Computed properties of C6F4BrNO (P21)

C6F4BrNO was modelled from C6H4BrNO (P21) by replacing H by F.

Structure relaxed by r2SCAN+D3(BJ) in our DFT code. Also run on that structure: the hybrid HSE06+D3(BJ) (VASP).

Computing times, on virtual CPUs of a shared AMD EPYC server
Method | k-points | One run
r2SCAN+D3(BJ) (our DFT code) | 3×6×2 | 2.4 min on 1 CPU
HSE06+D3(BJ) (VASP) | 2×5×2 | not given
One run is the wall time to compute the 26-atom cell from scratch, at fixed geometry with those k-points, plus any analysis of its bands, orbitals and charges, which differs between methods. Semilocal runs correct the energies, forces and stresses of HSE06+D3(BJ) (VASP) for a coarse k-mesh, and a single run's time leaves them out.

The cell's proportions changed by 27% as it relaxed. The formation energy's elemental references include the Br2 molecule and diamond-cubic C. The HSE06+D3(BJ) k-mesh is coarse, which can put its gap about 0.05 eV off.

data_C6F4BrNO
_symmetry_space_group_name_H-M 'P21'
_symmetry_Int_Tables_number 4
_cell_length_a 7.903
_cell_length_b 4.518
_cell_length_c 10.431
_cell_angle_alpha 90
_cell_angle_beta 100.76
_cell_angle_gamma 90
loop_
_atom_site_label
_atom_site_fract_x
_atom_site_fract_y
_atom_site_fract_z
F1 0.7909 0.2877 0.4446
F2 0.0227 0.4731 0.6946
F3 0.4718 0.5097 0.0834
F4 0.285 0.8146 0.224
C1 0.5318 0.0674 0.3376
C2 0.7113 0.0956 0.3582
C3 0.1914 0.4351 0.715
C4 0.2718 0.2414 0.8107
C5 0.5502 0.7032 0.1712
C6 0.4528 0.8635 0.2437
N1 0.448 0.2506 0.4176
O1 0.2918 0.2533 0.3939
Br1 0.143 0.0415 0.9163

Method | Band gap (eV) | Formation energy (eV/atom) | Volume per atom (Å³) | Bulk modulus (GPa)
r2SCAN+D3(BJ) | 1.12 | −0.502 | 14.07 | 9
HSE06+D3(BJ) | 2.53 | n/a | n/a | n/a

In r2SCAN+D3(BJ) the gap is nearly direct; the valence edge is mainly O p and N p; the conduction edge is mainly O p and N p. Local-orbital LDA in the program SIESTA has no result, as it relaxes the crystal to another structure. The machine-learned potential SevenNet-l3i5+D3(BJ) has no result, as it relaxes the crystal to another structure.

At 0 K, rVV10 in our DFT code finds no imaginary vibration at the zone centre.